Relaxed structures: TiBr3

One point defect at a time was put into TiBr3: Ti-on-Br antisite; O interstitial. The perfect cell has 32 atoms. Its lattice was held, and the atoms relaxed.

A neutral Ti-on-Br antisite in TiBr3 (R-3), 32-atom cell, spin-polarized, relaxed in PBE+D3(BJ):
32
Lattice="6.297 3.6355 -6.1945 6.297 -3.6355 6.1945 0 -7.2711 -6.1945" pbc="T T T"
Br 5.228 -5.408 -7.784
Br 8.309 -3.595 -7.818
Br 5.047 -1.729 -7.72
Ti 9.353 -5.423 -6.304
Ti 6.268 -3.598 -6.271
Ti 3.245 -5.5 -6.211
Ti 6.419 0.006 -6.241
Br 1.067 -5.273 -4.854
Br 10.501 -3.556 -4.852
Br 10.357 -7.261 -4.781
Br 4.181 -7.232 -4.675
Br 7.341 -5.358 -4.728
Br 4.104 -3.493 -4.748
Br 7.311 -1.798 -4.718
Br 4.151 0.013 -4.718
Br 7.33 1.856 -4.732
Br 5.369 -5.281 -1.715
Br 8.395 -7.163 -1.626
Br 2.111 -3.607 -1.573
Br 2.123 0.034 -1.552
Br 8.398 -0.036 -1.618
Br 5.214 -8.878 -1.49
Br 11.353 -1.94 -1.52
Br 5.304 -1.846 -1.454
Ti 6.365 -6.879 -0.044
Ti 9.005 -5.233 -0.025
Ti 6.464 -3.777 -0.023
Ti 9.26 -1.851 -0.045
Ti 3.108 -1.762 -0.024
Br 4.248 -3.571 1.425
Br 7.307 -1.833 1.495
Br 7.266 -5.365 1.83

A neutral O interstitial in TiBr3 (R-3), 32-atom cell, spin-polarized, relaxed in PBE+D3(BJ):
33
Lattice="6.297 3.6355 -6.1945 6.297 -3.6355 6.1945 0 -7.2711 -6.1945" pbc="T T T"
Br 5.257 -1.703 -7.784
Br 5.17 -5.376 -7.745
Br 8.244 -3.646 -7.717
Ti 3.098 -5.628 -6.276
Ti 9.44 -5.471 -6.277
Ti 6.173 -3.482 -6.231
Ti 6.214 -0.028 -6.113
Br 0.962 -5.679 -5.03
Br 10.463 -3.559 -4.866
Br 7.347 -5.339 -4.796
Br 4.114 -3.726 -4.778
Br 4.08 0.034 -4.754
Br 4.185 -7.248 -4.664
Br 10.366 -7.178 -4.643
Br 7.13 -1.834 -4.575
Br 7.416 1.754 -4.622
Br 0.854 -2.853 -3.65
Br 8.492 -3.371 -1.789
Br 2.177 -0.132 -1.654
Br 5.234 -5.409 -1.633
Br 5.154 -1.812 -1.597
Br 8.426 0.062 -1.605
Br 5.158 -8.87 -1.484
Br 8.312 -7.348 -1.498
Br 11.613 -1.656 -1.3
Br 2.214 -3.811 -1.069
Ti 6.496 -3.592 -0.208
Ti 9.419 -1.702 -0.056
Ti 3.187 -1.748 0.045
Ti 6.5 -6.825 0.237
O 7.213 -5.081 0.32
Br 7.367 -1.807 1.418
Br 4.472 -3.522 1.477
